Relaxed structures from a DFT study of C on O's site in ZrO2 (Pca21)

They can include metastable forms and reference structures, such as a clean host or a free molecule. Learned potentials proposed many of the starting structures, and made any amorphous part.

A periodic cell (CO127Zr64, charge -1, atomic moments summing to 0.6 μB), relaxed in r2SCAN:
192
Lattice="0 10.1442 10.1948 0 10.1442 -10.1948 -10.5722 10.1442 0" pbc="T T T"
O -1.226 10.349 -8.936
O -3.88 15.032 -8.923
O -6.505 15.404 -8.92
O -9.14 19.994 -8.94
O -7.203 18.083 -8.376
O -1.999 13.084 -8.342
Zr -0.146 8.984 -7.673
Zr -2.791 11.347 -7.663
Zr -5.449 14.034 -7.655
Zr -8.088 16.403 -7.648
O -1.406 10.347 -6.387
O -4.076 15.033 -6.369
O -6.713 15.396 -6.367
O -9.32 20.059 -6.367
O -0.701 7.961 -5.826
O -3.339 12.334 -5.812
O -5.989 13.029 -5.821
O -8.623 17.39 -5.806
O -3.361 17.421 -5.825
O -5.996 18.081 -5.827
O -0.699 13.089 -5.732
O -8.55 22.418 -5.686
Zr -10.379 21.504 -5.151
Zr -2.461 8.977 -5.118
Zr -5.113 11.334 -5.112
Zr -7.767 14.033 -5.103
Zr -2.48 14.04 -5.09
Zr -10.405 16.41 -5.106
Zr -5.122 16.399 -5.1
Zr -7.762 19.106 -5.099
O -1.215 5.263 -3.829
O -3.853 9.96 -3.829
O -6.495 10.331 -3.834
O -1.21 10.353 -3.841
O -9.14 15.032 -3.818
O -3.862 15.036 -3.811
O -6.501 15.405 -3.814
O -1.213 15.416 -3.802
O -9.15 20.097 -3.821
O -3.854 20.105 -3.822
O -6.501 20.48 -3.811
O -9.142 25.176 -3.808
O -1.93 7.969 -3.283
O -4.581 12.333 -3.273
O -7.214 13.026 -3.282
O -9.866 17.409 -3.271
O -4.577 17.411 -3.269
O -7.218 18.098 -3.265
O -1.932 18.097 -3.281
O -1.957 13.052 -3.233
O -9.878 22.471 -3.246
O -7.219 23.194 -3.235
Zr -0.168 3.886 -2.562
Zr -2.795 6.266 -2.561
Zr -5.437 8.965 -2.563
Zr -0.155 8.981 -2.574
Zr -8.085 11.318 -2.575
Zr -2.798 11.333 -2.56
Zr -8.095 16.4 -2.55
Zr -8.098 21.478 -2.569
Zr -5.453 14.028 -2.544
Zr -0.165 14.031 -2.55
Zr -2.8 16.405 -2.549
Zr -5.447 19.111 -2.55
O -1.423 5.268 -1.284
O -4.058 9.956 -1.279
O -6.693 10.344 -1.286
O -1.419 10.338 -1.283
O -9.366 15.03 -1.269
O -4.074 15.032 -1.267
O -6.722 15.4 -1.264
O -1.429 15.408 -1.261
O -9.353 20.104 -1.278
O -4.079 20.107 -1.272
O -6.717 20.482 -1.271
O -9.356 25.172 -1.267
O -0.749 2.869 -0.788
O -8.631 12.347 -0.767
O -3.344 7.265 -0.729
O -5.983 7.95 -0.745
O -0.705 7.966 -0.73
O -3.348 12.334 -0.721
O -5.993 13.031 -0.712
O -0.702 13.034 -0.709
O -8.635 17.411 -0.727
O -3.353 17.408 -0.725
O -5.993 18.101 -0.721
O -0.701 18.095 -0.725
O -8.631 22.476 -0.72
O -3.358 22.481 -0.722
O -5.986 23.183 -0.714
O -8.628 27.536 -0.713
Zr -2.476 3.896 -0.005
Zr -5.124 6.254 -0.007
Zr -7.755 8.96 -0.022
Zr -2.475 8.964 -0.011
Zr -5.118 11.326 -0.013
Zr -10.38 11.352 -0.021
Zr -7.783 14.026 0.013
Zr -2.479 14.035 -0.004
Zr -10.413 16.411 -0.012
Zr -5.127 16.398 0
Zr -7.769 19.111 -0.01
Zr -2.48 19.111 -0.008
Zr -10.403 21.475 -0.01
Zr -5.129 21.478 -0.005
Zr -7.766 24.178 -0.007
Zr -10.409 26.545 0.003
O -1.248 5.307 1.255
O -3.854 9.962 1.272
O -6.489 10.316 1.263
O -1.213 10.338 1.268
O -3.857 15.034 1.278
O -9.143 15.059 1.283
O -6.5 15.405 1.283
O -1.217 15.403 1.279
O -9.144 20.105 1.27
O -3.86 20.106 1.272
O -6.504 20.475 1.274
O -9.143 25.166 1.28
O -4.572 7.266 1.812
O -1.94 7.973 1.832
O -4.582 12.334 1.823
O -7.229 13.032 1.835
O -1.938 13.032 1.826
O -9.865 17.415 1.826
O -4.575 17.411 1.823
O -7.217 18.105 1.823
O -1.927 18.106 1.818
O -9.866 22.477 1.825
O -4.595 22.467 1.834
O -7.225 23.173 1.823
C -9.911 12.288 1.911
O -9.875 27.521 1.852
Zr -2.813 6.262 2.538
Zr -5.442 8.96 2.545
Zr -0.16 8.967 2.54
Zr -8.091 11.289 2.536
Zr -2.8 11.33 2.539
Zr -5.448 14.033 2.549
Zr -0.158 14.035 2.542
Zr -2.797 16.41 2.541
Zr -5.439 19.113 2.54
Zr -8.09 21.475 2.537
Zr -0.179 3.957 2.565
Zr -8.085 16.408 2.553
O -4.052 9.957 3.822
O -1.42 10.339 3.819
O -9.338 15.043 3.85
O -4.062 15.037 3.822
O -6.703 15.41 3.828
O -1.422 15.409 3.82
O -9.349 20.107 3.813
O -4.055 20.108 3.818
O -6.703 20.48 3.817
O -9.357 25.169 3.83
O -1.459 5.308 3.861
O -6.663 10.303 3.852
O -0.698 7.969 4.378
O -3.348 12.335 4.363
O -5.969 13.041 4.384
O -0.705 13.03 4.364
O -8.635 17.416 4.375
O -3.344 17.415 4.369
O -5.987 18.103 4.368
O -8.63 22.479 4.366
Zr -2.475 8.963 5.089
Zr -5.118 11.325 5.091
Zr -7.758 14.028 5.106
Zr -2.478 14.034 5.081
Zr -10.411 16.409 5.108
Zr -5.118 16.403 5.088
Zr -7.761 19.11 5.083
Zr -10.407 21.475 5.08
O -1.21 10.336 6.365
O -3.852 15.034 6.37
O -6.494 15.409 6.376
O -9.144 20.104 6.352
O -4.58 12.336 6.925
O -1.938 13.025 6.894
O -9.858 17.41 6.929
O -4.571 17.41 6.914
O -7.217 18.104 6.918
O -9.857 22.481 6.901
Zr -0.16 8.969 7.64
Zr -2.8 11.334 7.641
Zr -5.441 14.035 7.643
Zr -8.086 16.403 7.645
O -1.45 10.296 8.897
O -4.061 15.036 8.92
O -6.707 15.407 8.924
O -9.321 20.086 8.891

A periodic cell (CO127Zr64, charge +1, atomic moments summing to 0.6 μB), relaxed in r2SCAN:
192
Lattice="0 10.1442 10.1948 0 10.1442 -10.1948 -10.5722 10.1442 0" pbc="T T T"
O -1.193 10.364 -8.917
O -3.853 15.018 -8.915
O -6.5 15.412 -8.919
O -9.183 20.033 -8.932
O -1.811 12.991 -8.412
O -7.234 18.117 -8.344
Zr -0.187 8.936 -7.664
Zr -2.788 11.331 -7.65
Zr -5.445 14.037 -7.653
Zr -8.09 16.389 -7.648
O -1.415 10.331 -6.371
O -4.061 15.026 -6.364
O -6.713 15.385 -6.371
O -9.363 20.024 -6.348
O -6.665 20.384 -6.273
O -0.729 7.934 -5.842
O -3.34 12.341 -5.825
O -5.993 13.019 -5.833
O -0.702 13.045 -5.848
O -8.628 17.371 -5.798
O -3.363 17.419 -5.829
O -5.994 18.045 -5.817
O -8.61 22.396 -5.752
Zr -2.476 8.972 -5.097
Zr -5.123 11.334 -5.105
Zr -7.771 14.027 -5.106
Zr -2.477 14.04 -5.093
Zr -10.416 16.394 -5.11
Zr -5.118 16.375 -5.089
Zr -10.406 21.493 -5.101
Zr -7.758 19.037 -5.027
O -1.216 5.259 -3.819
O -3.863 9.963 -3.818
O -6.503 10.33 -3.826
O -1.217 10.338 -3.822
O -9.153 15.026 -3.827
O -3.86 15.02 -3.799
O -6.506 15.397 -3.812
O -1.218 15.406 -3.813
O -9.144 20.1 -3.81
O -3.855 20.111 -3.812
O -6.489 20.465 -3.776
O -9.149 25.167 -3.826
O -1.934 7.961 -3.275
O -4.592 12.338 -3.264
O -7.221 13.029 -3.282
O -1.937 13.027 -3.278
O -9.863 17.425 -3.295
O -4.576 17.407 -3.271
O -1.941 18.099 -3.264
O -9.872 22.481 -3.265
O -7.205 23.164 -3.29
O -7.205 18.091 -3.243
Zr -0.17 3.874 -2.573
Zr -5.452 8.971 -2.55
Zr -0.163 8.98 -2.556
Zr -8.097 11.325 -2.583
Zr -2.812 11.335 -2.554
Zr -8.112 16.403 -2.57
Zr -8.088 21.473 -2.554
Zr -2.797 6.264 -2.549
Zr -5.465 14.028 -2.53
Zr -0.166 14.036 -2.549
Zr -2.817 16.404 -2.54
Zr -5.428 19.102 -2.524
O -1.426 5.264 -1.271
O -4.076 9.963 -1.271
O -6.722 10.33 -1.268
O -1.437 10.354 -1.275
O -9.385 15.053 -1.289
O -6.739 15.44 -1.267
O -1.437 15.408 -1.266
O -9.36 20.117 -1.272
O -4.063 20.116 -1.263
O -6.713 20.48 -1.253
O -9.357 25.177 -1.277
O -4.096 15.034 -1.244
O -0.737 2.857 -0.785
O -8.683 12.354 -0.839
O -8.66 17.438 -0.759
O -3.351 7.268 -0.72
O -5.994 7.953 -0.717
O -0.724 7.997 -0.723
O -3.391 12.351 -0.724
O -6.077 13.027 -0.691
O -0.724 13.036 -0.716
O -3.372 17.41 -0.712
O -5.987 18.099 -0.704
O -0.71 18.098 -0.719
O -8.642 22.491 -0.733
O -3.358 22.491 -0.738
O -5.991 23.172 -0.733
O -8.636 27.543 -0.725
Zr -7.883 14.09 -0.088
Zr -2.474 3.892 -0.02
Zr -5.118 6.245 -0.016
Zr -7.761 8.935 -0.02
Zr -2.497 8.984 -0.005
Zr -10.393 11.324 -0.043
Zr -5.151 11.339 -0.019
Zr -2.489 14.039 -0.002
Zr -5.146 16.39 0.027
Zr -10.421 16.46 -0.004
Zr -7.769 19.114 -0.009
Zr -2.482 19.109 -0.02
Zr -10.413 21.481 -0.008
Zr -5.123 21.484 0.005
Zr -7.765 24.179 -0.009
Zr -10.411 26.538 -0.004
O -9.138 15.201 1.237
O -1.248 5.312 1.269
O -3.883 9.981 1.283
O -6.514 10.328 1.305
O -1.233 10.355 1.271
O -3.831 15.051 1.304
O -6.504 15.223 1.289
O -1.212 15.408 1.281
O -9.141 20.117 1.272
O -3.845 20.101 1.283
O -6.491 20.472 1.288
O -9.14 25.167 1.272
C -9.344 12.618 1.742
O -7.962 12.918 1.741
O -4.587 7.253 1.816
O -1.959 7.985 1.833
O -4.709 12.359 1.813
O -1.977 13.034 1.828
O -9.878 17.463 1.838
O -7.199 18.067 1.792
O -1.948 18.116 1.81
O -9.87 22.484 1.822
O -4.533 22.495 1.818
O -7.202 23.164 1.808
O -9.874 27.523 1.842
O -4.599 17.382 1.851
Zr -0.205 4 2.538
Zr -2.82 6.28 2.542
Zr -0.178 8.991 2.544
Zr -2.833 11.336 2.546
Zr -0.167 14.031 2.54
Zr -5.437 19.113 2.546
Zr -8.088 21.478 2.54
Zr -5.427 8.928 2.568
Zr -8.071 11.034 2.636
Zr -5.348 14.097 2.622
Zr -8.085 16.423 2.564
Zr -2.784 16.427 2.557
O -1.431 5.308 3.841
O -4.071 9.965 3.838
O -1.453 10.355 3.821
O -9.345 15.026 3.821
O -4.058 15.06 3.848
O -6.698 15.398 3.829
O -1.432 15.402 3.828
O -9.358 20.106 3.819
O -4.062 20.112 3.823
O -6.712 20.472 3.823
O -9.363 25.163 3.818
O -3.404 12.378 4.333
O -6.055 12.974 4.269
O -0.706 7.98 4.392
O -0.723 13.024 4.361
O -8.639 17.407 4.381
O -3.36 17.423 4.38
O -6.004 18.105 4.367
O -8.638 22.477 4.361
Zr -2.483 8.962 5.096
Zr -5.13 11.319 5.111
Zr -7.783 14.004 5.087
Zr -2.474 14.034 5.099
Zr -10.412 16.414 5.104
Zr -5.136 16.434 5.122
Zr -7.772 19.114 5.092
Zr -10.418 21.472 5.079
O -1.218 10.332 6.371
O -3.857 15.042 6.377
O -6.507 15.392 6.369
O -9.156 20.091 6.367
O -4.569 12.35 6.897
O -1.935 13.022 6.893
O -9.864 17.399 6.928
O -4.583 17.412 6.935
O -7.219 18.095 6.92
O -9.866 22.481 6.872
Zr -0.168 8.955 7.633
Zr -2.799 11.335 7.642
Zr -5.443 14.038 7.64
Zr -8.09 16.39 7.632
O -1.423 10.328 8.915
O -4.061 15.03 8.922
O -6.707 15.406 8.918
O -9.357 20.102 8.913

A periodic cell (CO127Zr64, charge +3, atomic moments summing to 0.7 μB), relaxed in r2SCAN:
192
Lattice="0 10.1442 10.1948 0 10.1442 -10.1948 -10.5722 10.1442 0" pbc="T T T"
O -1.206 10.291 -8.933
O -3.89 15.023 -8.917
O -6.509 15.402 -8.915
O -1.781 12.92 -8.525
O -7.218 18.11 -8.352
Zr -8.085 16.389 -7.656
Zr -0.168 8.935 -7.626
Zr -2.85 11.219 -7.632
Zr -5.454 14.025 -7.642
O -1.424 10.325 -6.369
O -4.057 15.028 -6.373
O -6.705 15.399 -6.372
O -9.335 20.116 -6.377
O -8.753 22.579 -6.033
O -3.356 12.339 -5.879
O -0.741 13.022 -5.912
O -0.706 7.956 -5.827
O -5.994 13.026 -5.824
O -8.64 17.399 -5.829
O -3.363 17.423 -5.841
O -5.991 18.084 -5.809
Zr -2.483 8.942 -5.089
Zr -5.121 11.334 -5.101
Zr -7.76 14.031 -5.11
Zr -2.498 14.019 -5.085
Zr -10.408 16.401 -5.12
Zr -5.122 16.388 -5.094
Zr -7.766 19.059 -5.068
Zr -10.419 21.473 -5.112
O -1.211 5.277 -3.833
O -3.857 9.963 -3.831
O -6.499 10.345 -3.817
O -1.206 10.323 -3.828
O -9.164 15.009 -3.815
O -3.861 15.018 -3.818
O -6.512 15.398 -3.815
O -1.208 15.386 -3.817
O -9.143 20.113 -3.834
O -3.862 20.088 -3.821
O -6.492 20.458 -3.814
O -9.122 25.184 -3.795
O -9.826 22.506 -3.355
O -1.928 7.955 -3.279
O -4.568 12.34 -3.289
O -7.235 13.021 -3.272
O -1.914 13 -3.312
O -9.853 17.401 -3.285
O -4.572 17.395 -3.271
O -7.221 18.089 -3.252
O -1.92 18.073 -3.299
O -7.2 23.141 -3.327
Zr -0.122 3.944 -2.624
Zr -2.806 6.276 -2.564
Zr -5.44 8.973 -2.569
Zr -0.15 8.957 -2.558
Zr -8.07 11.32 -2.559
Zr -2.794 11.32 -2.55
Zr -0.145 14.03 -2.555
Zr -2.807 16.38 -2.553
Zr -8.079 21.458 -2.557
Zr -5.457 14.024 -2.545
Zr -8.09 16.398 -2.534
Zr -5.431 19.094 -2.545
O -1.434 5.169 -1.291
O -4.056 9.939 -1.276
O -6.694 10.337 -1.258
O -1.415 10.312 -1.28
O -4.077 15.018 -1.272
O -6.729 15.386 -1.264
O -1.422 15.399 -1.272
O -9.345 20.094 -1.282
O -4.041 20.112 -1.27
O -6.696 20.472 -1.273
O -9.355 25.163 -1.263
O -9.385 14.993 -1.246
O -0.716 13.007 -0.752
O -8.639 22.479 -0.755
O -3.338 22.507 -0.761
O -3.341 7.227 -0.707
O -0.717 7.916 -0.742
O -5.992 7.957 -0.736
O -8.72 12.279 -0.697
O -3.36 12.331 -0.733
O -6.035 13.004 -0.729
O -8.645 17.386 -0.71
O -3.351 17.389 -0.725
O -5.991 18.089 -0.723
O -0.693 18.116 -0.731
O -5.991 23.158 -0.744
O -8.593 27.5 -0.672
O -0.733 2.841 -0.335
Zr -2.648 3.987 -0.072
Zr -10.357 11.045 -0.144
Zr -5.16 6.264 -0.011
Zr -7.716 8.922 0.006
Zr -2.476 8.957 -0.009
Zr -5.112 11.318 -0.011
Zr -7.79 14.003 -0.009
Zr -2.475 14.029 -0.006
Zr -10.417 16.399 0.021
Zr -5.136 16.378 -0.001
Zr -7.762 19.106 -0.02
Zr -2.482 19.062 -0.01
Zr -10.407 21.469 -0.009
Zr -5.12 21.469 -0.011
Zr -7.776 24.165 0
Zr -10.402 26.538 -0.008
C -0.54 2.713 1.028
O -1.287 5.282 1.293
O -3.843 9.952 1.276
O -9.142 10.111 1.284
O -6.458 10.297 1.298
O -1.208 10.33 1.264
O -9.147 15.02 1.328
O -3.866 15.012 1.275
O -6.518 15.368 1.277
O -1.21 15.402 1.278
O -9.139 20.093 1.27
O -3.87 20.068 1.275
O -6.493 20.48 1.273
O -9.149 25.171 1.286
O -4.585 7.253 1.806
O -1.935 7.975 1.841
O -4.604 12.326 1.827
O -7.329 12.981 1.793
O -1.93 13.025 1.824
O -9.879 17.382 1.847
O -4.589 17.382 1.826
O -7.222 18.104 1.809
O -1.941 18.088 1.828
O -9.85 22.482 1.814
O -4.481 22.51 1.788
O -7.19 23.155 1.816
O -9.842 27.585 1.805
Zr -2.829 6.294 2.54
Zr -0.151 8.977 2.542
Zr -2.8 11.332 2.534
Zr -5.459 14.024 2.542
Zr -0.159 14.028 2.548
Zr -2.811 16.38 2.538
Zr -5.46 19.082 2.534
Zr -8.09 21.465 2.543
Zr -5.409 8.934 2.562
Zr -7.946 11.251 2.62
Zr -8.065 16.429 2.558
Zr -0.137 4.133 2.709
O -4.06 9.966 3.827
O -1.418 10.349 3.809
O -4.084 15.007 3.825
O -6.716 15.385 3.832
O -1.433 15.398 3.825
O -9.349 20.119 3.815
O -4.057 20.091 3.813
O -6.696 20.48 3.824
O -9.349 25.177 3.826
O -1.427 5.313 3.852
O -6.687 10.297 3.858
O -9.326 15.127 3.9
O -6.058 12.965 4.32
O -0.695 7.994 4.399
O -3.348 12.335 4.385
O -0.7 13.046 4.412
O -3.346 17.392 4.376
O -8.632 17.45 4.378
O -5.994 18.092 4.359
O -8.639 22.482 4.383
Zr -2.485 8.976 5.072
Zr -5.108 11.324 5.104
Zr -7.772 14.035 5.096
Zr -2.484 14.032 5.1
Zr -5.12 16.4 5.09
Zr -7.757 19.124 5.094
Zr -10.411 21.474 5.089
Zr -10.401 16.477 5.167
O -1.239 10.338 6.351
O -3.851 15.03 6.38
O -6.495 15.392 6.371
O -9.155 20.119 6.357
O -4.555 12.339 6.895
O -4.566 17.411 6.918
O -7.21 18.102 6.923
O -1.904 13.05 7.002
O -9.839 17.401 6.959
O -9.895 22.451 7.004
Zr -0.187 8.939 7.578
Zr -2.815 11.33 7.614
Zr -5.463 14.018 7.621
Zr -8.06 16.397 7.663
O -1.388 10.329 8.881
O -4.107 15.049 8.907
O -6.709 15.38 8.923
O -9.257 19.933 8.865

A periodic cell (CO63Zr32, charge -2), relaxed in r2SCAN:
96
Lattice="10.5722 0 0 5.2861 -10.1442 0 5.2861 0 -10.1948" pbc="T T T"
Zr 16.015 -3.903 -10.193
Zr 10.792 -8.898 -10.125
Zr 13.347 -6.303 -10.146
O 14.634 -9.976 -8.96
O 19.881 -9.986 -8.968
O 6.718 -0.331 -8.956
O 17.274 -5.268 -8.926
O 12.028 -5.195 -8.921
O 9.342 -4.872 -8.943
O 14.652 -4.883 -8.912
O 11.984 -0.199 -8.946
O 16.562 -7.991 -8.362
O 13.996 -7.257 -8.369
O 8.551 -7.212 -8.354
O 11.294 -2.87 -8.368
O 8.658 -2.207 -8.377
O 13.936 -2.193 -8.376
C 11.273 -8.009 -8.306
O 5.985 -2.919 -8.342
Zr 12.998 -8.955 -7.675
Zr 18.365 -8.965 -7.693
Zr 10.437 -6.276 -7.652
Zr 15.717 -6.265 -7.662
Zr 7.78 -3.896 -7.658
Zr 5.149 -1.157 -7.693
Zr 10.409 -1.173 -7.669
Zr 13.074 -3.879 -7.645
O 9.189 -9.952 -6.407
O 14.503 -9.981 -6.364
O 6.522 -5.271 -6.368
O 11.829 -5.268 -6.351
O 14.463 -4.881 -6.374
O 6.56 -0.259 -6.367
O 11.84 -0.206 -6.406
O 9.133 -4.848 -6.336
O 7.255 -7.974 -5.829
O 15.187 -7.249 -5.812
O 7.239 -2.896 -5.809
O 12.526 -2.895 -5.803
O 4.592 -2.189 -5.83
O 9.892 -2.203 -5.825
O 12.599 -8.024 -5.688
O 9.888 -7.205 -5.731
Zr 10.775 -8.944 -5.171
Zr 16.037 -8.979 -5.143
Zr 8.101 -6.255 -5.1
Zr 13.4 -6.257 -5.102
Zr 5.469 -3.885 -5.115
Zr 10.741 -3.906 -5.102
Zr 8.123 -1.188 -5.114
Zr 13.404 -1.179 -5.136
O 9.367 -9.957 -3.871
O 11.996 -0.201 -3.863
O 14.652 -9.953 -3.832
O 6.723 -5.258 -3.816
O 12.008 -5.269 -3.813
O 9.368 -4.886 -3.797
O 14.652 -4.885 -3.829
O 6.72 -0.199 -3.831
O 5.992 -7.962 -3.311
O 11.262 -7.978 -3.252
O 8.626 -7.258 -3.262
O 13.919 -7.247 -3.255
O 5.996 -2.887 -3.277
O 11.278 -2.892 -3.261
O 3.349 -2.181 -3.279
O 8.643 -2.205 -3.277
Zr 7.761 -8.977 -2.594
Zr 13.057 -8.965 -2.57
Zr 5.128 -6.27 -2.558
Zr 13.052 -3.886 -2.558
Zr 5.135 -1.172 -2.588
Zr 10.4 -6.282 -2.545
Zr 7.774 -3.899 -2.542
Zr 10.416 -1.171 -2.546
O 9.165 -9.951 -1.315
O 14.397 -10.009 -1.319
O 6.483 -5.267 -1.262
O 11.784 -5.27 -1.275
O 3.858 -4.878 -1.288
O 1.263 -0.224 -1.311
O 6.495 -0.196 -1.289
O 9.122 -4.911 -1.25
O 7.245 -7.952 -0.819
O 4.549 -7.264 -0.767
O 12.509 -7.97 -0.719
O 9.872 -7.262 -0.707
O 1.947 -2.915 -0.713
O 7.226 -2.89 -0.735
O 4.596 -2.193 -0.749
O 9.874 -2.208 -0.728
Zr 10.731 -8.971 -0.02
Zr 13.384 -6.258 -0.015
Zr 5.447 -3.889 0
Zr 2.819 -1.191 -0.045
Zr 8.092 -1.18 -0.026

A periodic cell (CO63Zr32), relaxed in r2SCAN:
96
Lattice="10.5722 0 0 5.2861 -10.1442 0 5.2861 0 -10.1948" pbc="T T T"
Zr 13.31 -1.22 -10.193
Zr 13.405 -6.165 -10.018
O 12.439 -8.081 -9.864
O 6.621 -0.316 -8.955
O 19.864 -9.988 -8.918
O 14.617 -9.946 -8.949
O 17.324 -5.257 -8.915
O 12.052 -5.054 -8.884
O 9.382 -4.889 -8.918
O 14.677 -4.871 -8.904
O 11.973 -0.16 -8.939
C 11.481 -7.731 -8.794
O 16.583 -7.943 -8.386
O 8.654 -7.288 -8.406
O 11.287 -2.791 -8.405
O 8.626 -2.176 -8.389
O 13.922 -2.179 -8.37
O 5.981 -2.932 -8.34
O 14.024 -7.154 -8.174
Zr 13.039 -8.941 -7.762
Zr 18.331 -8.959 -7.656
Zr 10.469 -6.28 -7.685
Zr 5.141 -1.195 -7.667
Zr 10.397 -1.156 -7.659
Zr 15.765 -6.239 -7.612
Zr 7.793 -3.875 -7.64
Zr 13.072 -3.828 -7.589
O 9.175 -9.952 -6.394
O 14.45 -9.91 -6.372
O 11.802 -5.247 -6.36
O 14.472 -4.847 -6.356
O 6.533 -0.173 -6.411
O 11.803 -0.181 -6.398
O 6.554 -5.248 -6.338
O 9.148 -4.843 -6.33
O 9.863 -7.266 -5.855
O 7.234 -7.97 -5.807
O 12.501 -7.946 -5.834
O 7.213 -2.854 -5.823
O 12.486 -2.879 -5.798
O 4.581 -2.194 -5.821
O 9.868 -2.177 -5.835
O 15.223 -7.207 -5.733
Zr 13.397 -1.194 -5.154
Zr 10.772 -8.952 -5.149
Zr 16.004 -8.963 -5.11
Zr 8.11 -6.259 -5.103
Zr 13.383 -6.253 -5.135
Zr 5.465 -3.889 -5.093
Zr 10.716 -3.903 -5.095
Zr 8.108 -1.164 -5.127
O 9.349 -9.973 -3.867
O 11.991 -0.236 -3.886
O 14.65 -9.97 -3.816
O 6.719 -5.271 -3.805
O 11.999 -5.273 -3.817
O 9.365 -4.93 -3.791
O 14.634 -4.875 -3.818
O 6.712 -0.196 -3.838
O 11.249 -7.969 -3.279
O 8.624 -7.292 -3.259
O 13.911 -7.282 -3.329
O 5.99 -2.905 -3.251
O 11.264 -2.906 -3.256
O 3.338 -2.184 -3.285
O 8.645 -2.234 -3.299
O 6.04 -7.992 -3.211
Zr 7.809 -9.072 -2.709
Zr 13.03 -8.951 -2.572
Zr 5.105 -6.28 -2.58
Zr 13.053 -3.9 -2.57
Zr 5.123 -1.213 -2.562
Zr 10.388 -1.215 -2.555
Zr 10.395 -6.279 -2.517
Zr 7.778 -3.924 -2.546
O 14.315 -10.041 -1.301
O 9.103 -9.928 -1.305
O 11.791 -5.268 -1.259
O 3.874 -4.894 -1.272
O 6.446 -0.189 -1.279
O 1.225 -0.071 -1.35
O 6.525 -5.386 -1.217
O 9.16 -4.866 -1.236
O 4.506 -7.358 -0.883
O 12.441 -7.925 -0.76
O 1.923 -2.856 -0.752
O 7.211 -2.912 -0.76
O 9.718 -7.298 -0.712
O 4.569 -2.183 -0.737
O 9.876 -2.165 -0.702
Zr 5.28 -9.06 -0.045
Zr 10.72 -8.954 -0.019
Zr 13.4 -6.264 -0.007
Zr 5.45 -3.888 0
Zr 10.755 -3.875 -0.002
Zr 2.784 -1.165 -0.024

A periodic cell (CO63Zr32, charge +2), relaxed in r2SCAN:
96
Lattice="10.5722 0 0 5.2861 -10.1442 0 5.2861 0 -10.1948" pbc="T T T"
Zr 16.056 -8.966 -10.191
Zr 13.369 -6.303 -10.193
Zr 18.554 -6.167 -10.155
Zr 10.746 -3.939 -10.182
Zr 15.991 -3.886 -10.182
Zr 8.16 -1.229 -10.165
C 10.277 -7.155 -9.508
O 14.727 -9.974 -8.889
O 19.963 -9.974 -8.908
O 12.026 -5.231 -8.883
O 17.239 -5.248 -8.881
O 14.641 -4.922 -8.897
O 9.231 -4.689 -8.868
O 12.043 -0.192 -8.901
O 6.739 -0.035 -8.882
O 8.707 -7.296 -8.457
O 16.606 -7.926 -8.381
O 13.84 -7.308 -8.373
O 11.284 -2.899 -8.365
O 5.994 -2.835 -8.38
O 13.936 -2.198 -8.377
O 8.604 -2.089 -8.261
Zr 13.218 -9.051 -7.56
Zr 18.341 -8.996 -7.631
Zr 15.682 -6.265 -7.617
Zr 10.358 -6.06 -7.641
Zr 13.084 -3.88 -7.621
Zr 7.722 -3.828 -7.624
Zr 5.122 -1.183 -7.605
Zr 10.466 -1.222 -7.614
O 9.153 -9.962 -6.352
O 6.487 -5.253 -6.359
O 9.137 -4.86 -6.354
O 6.531 -0.18 -6.353
O 11.815 -0.173 -6.355
O 14.485 -9.982 -6.321
O 11.797 -5.232 -6.338
O 14.421 -4.911 -6.34
O 12.452 -7.915 -5.948
O 9.841 -7.284 -5.925
O 7.206 -7.933 -5.846
O 15.113 -7.303 -5.824
O 7.209 -2.886 -5.777
O 12.509 -2.864 -5.814
O 4.574 -2.2 -5.826
O 9.886 -2.19 -5.768
Zr 16.051 -8.959 -5.062
Zr 10.727 -8.947 -5.107
Zr 8.112 -6.271 -5.104
Zr 13.356 -6.268 -5.086
Zr 5.441 -3.888 -5.086
Zr 10.756 -3.884 -5.059
Zr 8.098 -1.211 -5.065
Zr 13.387 -1.19 -5.071
O 9.383 -9.973 -3.804
O 14.645 -9.971 -3.816
O 6.707 -5.289 -3.815
O 12.025 -5.265 -3.784
O 9.365 -4.909 -3.807
O 14.646 -4.886 -3.811
O 6.718 -0.196 -3.809
O 12.014 -0.179 -3.814
O 11.326 -7.932 -3.331
O 8.673 -7.299 -3.308
O 13.977 -7.281 -3.253
O 3.372 -2.204 -3.253
O 8.654 -2.226 -3.26
O 6.016 -7.973 -3.228
O 6.003 -2.91 -3.248
O 11.32 -2.909 -3.239
Zr 13.056 -8.969 -2.559
Zr 5.164 -6.225 -2.625
Zr 10.417 -1.224 -2.594
Zr 7.819 -8.985 -2.532
Zr 10.419 -6.266 -2.543
Zr 7.772 -3.916 -2.539
Zr 13.081 -3.892 -2.509
Zr 5.149 -1.195 -2.538
O 14.463 -9.991 -1.3
O 6.497 -5.329 -1.254
O 9.134 -4.906 -1.255
O 1.335 -0.361 -1.306
O 6.538 -0.189 -1.257
O 9.195 -9.977 -1.241
O 11.765 -5.253 -1.247
O 3.888 -5.003 -1.25
O 7.192 -8.024 -0.713
O 12.537 -7.914 -0.746
O 9.848 -7.293 -0.738
O 7.219 -2.914 -0.718
O 4.583 -2.233 -0.706
O 9.884 -2.181 -0.723
O 4.599 -7.391 -0.576
O 1.986 -2.955 -0.642
Zr 5.491 -9.251 -0.103
Zr 8.09 -1.223 0
